Relaxed structures: Sr2SnS4

In Sr2SnS4, every Sr atom was replaced by Ca, Ba or Pb. Each began in the structure of Sr2SnS4, and the atoms and the lattice relaxed within its symmetry.

Ca2SnS4 (Ama2), relaxed in PBE (Quantum ESPRESSO):
{"group": "Ama2", "cell": {"a": 9.796, "b": 10.199, "c": 7.016}, "sites": [["Ca", "4a", 0, 0, 0.208], ["Ca", "4b", 0.25, 0.1886, 0.6654], ["S", "4b", 0.25, 0.063, 0.0114], ["S", "4b", 0.25, 0.4418, 0.9365], ["S", "8c", 0.0538, 0.2616, 0.3855], ["Sn", "4b", 0.25, 0.2744, 0.1783]]}

Ca2SnS4 (Ama2), held on the lattice of Sr2SnS4, relaxed in PBE (Quantum ESPRESSO):
{"group": "Ama2", "cell": {"a": 10.1, "b": 10.51, "c": 7.31}, "sites": [["Ca", "4a", 0, 0, 0.2207], ["Ca", "4b", 0.25, 0.1727, 0.6559], ["S", "4b", 0.25, 0.0605, 0.0104], ["S", "4b", 0.25, 0.4338, 0.9494], ["S", "8c", 0.0611, 0.2478, 0.3796], ["Sn", "4b", 0.25, 0.2637, 0.175]]}
